Relaxed structures: Rb2NaCrF6

Films of Rb2NaCrF6 with (110) faces were cut to different thicknesses. Each has the bulk's composition, and bare surfaces. The in-plane lattice was held at the bulk's, and all atoms relaxed.

Rb2NaCrF6 (Fm-3m), spin-polarized, relaxed in HSE06:
{"group": "Fm-3m", "cell": {"a": 8.477}, "sites": [["Cr", "4b", 0, 0, 0.5], ["F", "24e", 0, 0, 0.2737], ["Na", "4a", 0, 0, 0], ["Rb", "8c", 0.25, 0.25, 0.25]]}

Rb2NaCrF6 (Fm-3m), spin-polarized, relaxed in PBEsol:
{"group": "Fm-3m", "cell": {"a": 8.394}, "sites": [["Cr", "4b", 0, 0, 0.5], ["F", "24e", 0, 0, 0.2721], ["Na", "4a", 0, 0, 0], ["Rb", "8c", 0.25, 0.25, 0.25]]}

Rb2NaCrF6 (Fm-3m), spin-polarized, relaxed in r2SCAN+rVV10:
{"group": "Fm-3m", "cell": {"a": 8.332}, "sites": [["Cr", "4b", 0, 0, 0.5], ["F", "24e", 0, 0, 0.2702], ["Na", "4a", 0, 0, 0], ["Rb", "8c", 0.25, 0.25, 0.25]]}

The (110) surface of Rb2NaCrF6 (Fm-3m), 5.9 Å film, spin-polarized, relaxed in HSE06:
20
Lattice="5.9951 0 0 0 8.4783 0 0 0 18.6738" pbc="T T F"
F 1.611 0 6.703
F 4.384 0 6.703
Rb 0 1.935 7.785
Rb 0 6.544 7.785
Cr 2.998 0 7.942
F 2.998 1.954 7.967
Na 2.998 4.239 7.97
F 2.998 6.525 7.967
F 1.32 4.239 9.291
F 4.675 4.239 9.291
F 1.677 0 9.383
F 4.318 0 9.383
Na 0 0 10.703
F 0 2.285 10.707
Cr 0 4.239 10.732
F 0 6.193 10.707
Rb 2.998 2.304 10.888
Rb 2.998 6.174 10.888
F 1.387 4.239 11.971
F 4.608 4.239 11.971

The (110) surface of Rb2NaCrF6 (Fm-3m), 5.9 Å film, spin-polarized, relaxed in PBEsol:
20
Lattice="5.9356 0 0 0 8.3942 0 0 0 18.6738" pbc="T T F"
F 1.585 0 6.713
F 4.35 0 6.713
Rb 0 1.896 7.857
Na 2.968 4.197 7.913
Rb 0 6.498 7.857
Cr 2.968 0 7.951
F 2.968 1.946 7.97
F 2.968 6.448 7.97
F 1.32 4.197 9.279
F 4.615 4.197 9.279
F 1.647 0 9.395
F 4.288 0 9.395
F 0 2.251 10.704
Cr 0 4.197 10.723
F 0 6.143 10.704
Na 0 0 10.76
Rb 2.968 2.301 10.817
Rb 2.968 6.093 10.817
F 1.382 4.197 11.961
F 4.553 4.197 11.961

The (110) surface of Rb2NaCrF6 (Fm-3m), 5.9 Å film, spin-polarized, relaxed in r2SCAN:
20
Lattice="5.9347 0 0 0 8.3929 0 0 0 18.6738" pbc="T T F"
F 1.583 0 6.696
F 4.352 0 6.696
Rb 0 1.919 7.834
Rb 0 6.474 7.834
Cr 2.967 0 7.936
Na 2.967 4.196 7.93
F 2.967 1.952 7.965
F 2.967 6.441 7.965
F 1.323 4.196 9.292
F 4.611 4.196 9.292
F 1.644 0 9.382
F 4.291 0 9.382
Na 0 0 10.744
F 0 2.244 10.709
Cr 0 4.196 10.738
F 0 6.149 10.709
Rb 2.967 2.277 10.84
Rb 2.967 6.116 10.84
F 1.385 4.196 11.978
F 4.55 4.196 11.978

The (110) surface of Rb2NaCrF6 (Fm-3m), 5.9 Å film, spin-polarized, relaxed in r2SCAN+rVV10:
20
Lattice="5.8915 0 0 0 8.3319 0 0 0 18.6738" pbc="T T F"
F 1.563 0 6.695
F 4.328 0 6.695
Cr 2.946 0 7.934
Rb 0 1.911 7.852
Na 2.946 4.166 7.913
Rb 0 6.421 7.852
F 2.946 1.947 7.963
F 2.946 6.385 7.963
F 1.321 4.166 9.295
F 4.571 4.166 9.295
F 1.625 0 9.379
F 4.267 0 9.379
F 0 2.219 10.711
Cr 0 4.166 10.74
F 0 6.113 10.711
Na 0 0 10.761
Rb 2.946 2.255 10.821
Rb 2.946 6.077 10.821
F 1.382 4.166 11.979
F 4.509 4.166 11.979

The (110) surface of Rb2NaCrF6 (Fm-3m), 8.9 Å film, spin-polarized, relaxed in HSE06:
30
Lattice="5.9951 0 0 0 8.4783 0 0 0 21.6415" pbc="T T F"
F 1.614 0 6.574
F 4.381 0 6.574
Rb 0 1.894 7.732
Rb 0 6.585 7.732
Cr 2.998 0 7.814
F 2.998 1.965 7.871
F 2.998 6.514 7.871
Na 2.998 4.239 8.072
F 1.631 0 9.217
F 4.364 0 9.217
F 1.327 4.239 9.438
F 4.668 4.239 9.438
Na 0 0 10.821
Rb 2.998 2.033 10.821
F 0 2.328 10.821
Cr 0 4.239 10.821
F 0 6.15 10.821
Rb 2.998 6.445 10.821
F 1.327 4.239 12.204
F 4.668 4.239 12.204
F 1.631 0 12.425
F 4.364 0 12.425
Na 2.998 4.239 13.57
Cr 2.998 0 13.827
F 2.998 1.965 13.77
F 2.998 6.514 13.77
Rb 0 1.894 13.909
Rb 0 6.585 13.909
F 1.614 0 15.067
F 4.381 0 15.067

The (110) surface of Rb2NaCrF6 (Fm-3m), 8.9 Å film, spin-polarized, relaxed in PBEsol:
30
Lattice="5.9356 0 0 0 8.3942 0 0 0 21.6415" pbc="T T F"
F 1.585 0 6.602
F 4.351 0 6.602
Cr 2.968 0 7.839
Rb 0 1.865 7.804
Rb 0 6.529 7.804
F 2.968 1.955 7.892
F 2.968 6.439 7.892
Na 2.968 4.197 8.048
F 1.605 0 9.242
F 4.331 0 9.242
F 1.321 4.197 9.438
F 4.615 4.197 9.438
Na 0 0 10.821
Rb 2.968 2.021 10.821
F 0 2.29 10.821
Cr 0 4.197 10.821
F 0 6.104 10.821
Rb 2.968 6.373 10.821
F 1.321 4.197 12.203
F 4.615 4.197 12.203
F 1.605 0 12.399
F 4.331 0 12.399
Na 2.968 4.197 13.594
F 2.968 1.955 13.75
F 2.968 6.439 13.75
Cr 2.968 0 13.803
Rb 0 1.865 13.838
Rb 0 6.529 13.838
F 1.585 0 15.04
F 4.351 0 15.04

The (110) surface of Rb2NaCrF6 (Fm-3m), 8.9 Å film, spin-polarized, relaxed in r2SCAN:
30
Lattice="5.9347 0 0 0 8.3929 0 0 0 21.6415" pbc="T T F"
F 1.583 0 6.597
F 4.352 0 6.597
Cr 2.967 0 7.837
Rb 0 1.89 7.8
Rb 0 6.503 7.8
F 2.967 1.962 7.896
F 2.967 6.431 7.896
Na 2.967 4.196 8.043
F 1.603 0 9.245
F 4.332 0 9.245
F 1.327 4.196 9.436
F 4.608 4.196 9.436
Na 0 0 10.821
Rb 2.967 2.028 10.821
F 0 2.285 10.821
Cr 0 4.196 10.821
F 0 6.108 10.821
Rb 2.967 6.365 10.821
F 1.327 4.196 12.205
F 4.608 4.196 12.205
F 1.603 0 12.396
F 4.332 0 12.396
Na 2.967 4.196 13.599
F 2.967 1.962 13.746
F 2.967 6.431 13.746
Cr 2.967 0 13.804
Rb 0 1.89 13.841
Rb 0 6.503 13.841
F 1.583 0 15.044
F 4.352 0 15.044

The (110) surface of Rb2NaCrF6 (Fm-3m), 8.9 Å film, spin-polarized, relaxed in r2SCAN+rVV10:
30
Lattice="5.8915 0 0 0 8.3319 0 0 0 21.6415" pbc="T T F"
F 1.562 0 6.613
F 4.33 0 6.613
Rb 0 1.887 7.832
Rb 0 6.445 7.832
Cr 2.946 0 7.85
F 2.946 1.956 7.91
F 2.946 6.376 7.91
Na 2.946 4.166 8.03
F 1.587 0 9.259
F 4.305 0 9.259
F 1.324 4.166 9.438
F 4.568 4.166 9.438
Na 0 0 10.821
Rb 2.946 2.02 10.821
F 0 2.258 10.821
Cr 0 4.166 10.821
F 0 6.074 10.821
Rb 2.946 6.312 10.821
F 1.324 4.166 12.204
F 4.568 4.166 12.204
F 1.587 0 12.383
F 4.305 0 12.383
Na 2.946 4.166 13.612
F 2.946 1.956 13.732
F 2.946 6.376 13.732
Cr 2.946 0 13.791
Rb 0 1.887 13.81
Rb 0 6.445 13.81
F 1.562 0 15.028
F 4.33 0 15.028

The (110) surface of Rb2NaCrF6 (Fm-3m), 11.9 Å film, spin-polarized, relaxed in HSE06:
40
Lattice="5.9951 0 0 0 8.4783 0 0 0 24.6093" pbc="T T F"
F 1.616 0 6.595
F 4.379 0 6.595
Rb 0 1.893 7.737
Rb 0 6.585 7.737
Cr 2.998 0 7.838
F 2.998 1.961 7.886
F 2.998 6.517 7.886
Na 2.998 4.239 8.014
F 1.636 0 9.248
F 4.359 0 9.248
F 1.32 4.239 9.359
F 4.675 4.239 9.359
Cr 0 4.239 10.747
Na 0 0 10.847
Rb 2.998 2.072 10.821
F 0 2.324 10.762
F 0 6.154 10.762
Rb 2.998 6.406 10.821
F 1.364 4.239 12.095
F 4.632 4.239 12.095
F 1.634 0 12.515
F 4.361 0 12.515
F 2.998 1.915 13.847
Rb 0 2.167 13.789
Na 2.998 4.239 13.763
Rb 0 6.311 13.789
F 2.998 6.563 13.847
Cr 2.998 0 13.863
F 1.677 0 15.25
F 4.318 0 15.25
F 1.361 4.239 15.361
F 4.634 4.239 15.361
Na 0 0 16.595
F 0 2.278 16.723
F 0 6.2 16.723
Cr 0 4.239 16.771
Rb 2.998 2.346 16.872
Rb 2.998 6.132 16.872
F 1.381 4.239 18.014
F 4.614 4.239 18.014

The (110) surface of Rb2NaCrF6 (Fm-3m), 11.9 Å film, spin-polarized, relaxed in PBEsol:
40
Lattice="5.9356 0 0 0 8.3942 0 0 0 24.6093" pbc="T T F"
F 1.588 0 6.639
F 4.347 0 6.639
Rb 0 1.863 7.828
Rb 0 6.531 7.828
Cr 2.968 0 7.88
F 2.968 1.952 7.925
F 2.968 6.442 7.925
Na 2.968 4.197 8.002
F 1.608 0 9.291
F 4.327 0 9.291
F 1.316 4.197 9.375
F 4.62 4.197 9.375
Rb 2.968 2.055 10.828
F 0 2.286 10.78
Cr 0 4.197 10.761
F 0 6.108 10.78
Rb 2.968 6.339 10.828
Na 0 0 10.877
F 1.359 4.197 12.106
F 4.577 4.197 12.106
F 1.609 0 12.504
F 4.327 0 12.504
Na 2.968 4.197 13.732
Cr 2.968 0 13.848
F 2.968 1.911 13.829
Rb 0 2.142 13.781
Rb 0 6.252 13.781
F 2.968 6.483 13.829
F 1.652 0 15.234
F 4.284 0 15.234
F 1.359 4.197 15.318
F 4.576 4.197 15.318
Na 0 0 16.607
F 0 2.245 16.685
Cr 0 4.197 16.729
F 0 6.149 16.685
Rb 2.968 2.334 16.781
Rb 2.968 6.06 16.781
F 1.379 4.197 17.97
F 4.556 4.197 17.97

The (110) surface of Rb2NaCrF6 (Fm-3m), 11.9 Å film, spin-polarized, relaxed in r2SCAN:
40
Lattice="5.9347 0 0 0 8.3929 0 0 0 24.6093" pbc="T T F"
F 1.586 0 6.63
F 4.349 0 6.63
Rb 0 1.887 7.817
Rb 0 6.506 7.817
Cr 2.967 0 7.874
F 2.967 1.959 7.923
F 2.967 6.434 7.923
Na 2.967 4.196 8.002
F 1.606 0 9.289
F 4.328 0 9.289
F 1.322 4.196 9.379
F 4.613 4.196 9.379
Rb 2.967 2.059 10.831
F 0 2.281 10.782
Cr 0 4.196 10.767
F 0 6.112 10.782
Rb 2.967 6.334 10.831
Na 0 0 10.868
F 1.363 4.196 12.115
F 4.572 4.196 12.115
F 1.604 0 12.494
F 4.33 0 12.494
Na 2.967 4.196 13.741
Cr 2.967 0 13.842
F 2.967 1.916 13.827
Rb 0 2.137 13.778
Rb 0 6.256 13.778
F 2.967 6.477 13.827
F 1.645 0 15.23
F 4.289 0 15.23
F 1.361 4.196 15.321
F 4.574 4.196 15.321
Na 0 0 16.607
F 0 2.238 16.686
Cr 0 4.196 16.736
F 0 6.155 16.686
Rb 2.967 2.309 16.792
Rb 2.967 6.084 16.792
F 1.381 4.196 17.98
F 4.553 4.196 17.98

The (110) surface of Rb2NaCrF6 (Fm-3m), 11.9 Å film, spin-polarized, relaxed in r2SCAN+rVV10:
40
Lattice="5.8915 0 0 0 8.3319 0 0 0 24.6093" pbc="T T F"
F 1.565 0 6.653
F 4.326 0 6.653
Cr 2.946 0 7.895
Rb 0 1.883 7.856
F 2.946 1.953 7.945
Rb 0 6.449 7.856
F 2.946 6.379 7.945
Na 2.946 4.166 8
F 1.59 0 9.31
F 4.301 0 9.31
F 1.32 4.166 9.394
F 4.571 4.166 9.394
Rb 2.946 2.048 10.841
F 0 2.254 10.796
Cr 0 4.166 10.78
F 0 6.078 10.796
Rb 2.946 6.284 10.841
Na 0 0 10.877
F 1.359 4.166 12.125
F 4.532 4.166 12.125
F 1.587 0 12.484
F 4.305 0 12.484
Na 2.946 4.166 13.732
Cr 2.946 0 13.83
F 2.946 1.912 13.814
Rb 0 2.118 13.768
Rb 0 6.214 13.768
F 2.946 6.42 13.814
F 1.626 0 15.215
F 4.266 0 15.215
F 1.356 4.166 15.3
F 4.536 4.166 15.3
Na 0 0 16.609
F 0 2.213 16.664
Cr 0 4.166 16.715
F 0 6.119 16.664
Rb 2.946 2.283 16.754
Rb 2.946 6.049 16.754
F 1.38 4.166 17.956
F 4.511 4.166 17.956
